Relaxed structures: BaZnAsF

Films of BaZnAsF with (100) faces were cut to different thicknesses. Each has the bulk's composition, and bare surfaces. Indices refer to the conventional cell of the ordered crystal (P4/nmm). The in-plane lattice was held at the bulk's, and all atoms relaxed.

BaZnAsF (P4/nmm), relaxed in PBEsol (GPAW):
{"group": "P4/nmm", "origin": 2, "cell": {"a": 4.203, "c": 9.45}, "sites": [["As", "2c", 0.25, 0.25, 0.3432], ["Ba", "2c", 0.25, 0.25, 0.835], ["F", "2a", 0.25, 0.75, 0], ["Zn", "2b", 0.25, 0.75, 0.5]]}

The (100) surface of BaZnAsF (P4/nmm), 4.2 Å film, relaxed in PBEsol (GPAW):
8
Lattice="4.2033 0 0 0 9.4499 0 0 0 15.101" pbc="T T F"
As 0 3.538 6.171
F 2.102 9.025 6.54
Zn 2.102 4.714 6.696
Ba 0 7.765 7.139
Ba 2.102 1.685 7.962
Zn 0 4.736 8.405
F 0 0.425 8.561
As 2.102 5.911 8.93

The (100) surface of BaZnAsF (P4/nmm), 6.3 Å film, relaxed in PBEsol (GPAW):
12
Lattice="4.2033 0 0 0 9.4499 0 0 0 17.202" pbc="T T F"
As 0 3.526 6.332
F 2.102 9.235 6.477
Ba 0 7.867 6.559
Zn 2.102 4.614 6.794
F 0 0.008 8.601
Ba 2.102 1.539 8.601
Zn 0 4.66 8.601
As 2.102 6.407 8.601
Zn 2.102 4.614 10.408
Ba 0 7.867 10.643
F 2.102 9.235 10.725
As 0 3.526 10.87

The (100) surface of BaZnAsF (P4/nmm), 8.4 Å film, relaxed in PBEsol (GPAW):
16
Lattice="4.2033 0 0 0 9.4499 0 0 0 19.303" pbc="T T F"
As 0 3.627 6.399
F 2.102 9.03 6.363
Ba 0 7.664 6.613
Zn 2.102 4.695 6.899
Ba 2.102 1.434 8.338
F 0 9.35 8.535
Zn 0 4.762 8.684
As 2.102 6.382 8.781
As 0 3.068 10.523
Zn 2.102 4.688 10.619
F 2.102 0.1 10.768
Ba 0 8.016 10.965
Zn 0 4.755 12.404
Ba 2.102 1.786 12.69
F 0 0.419 12.94
As 2.102 5.822 12.904
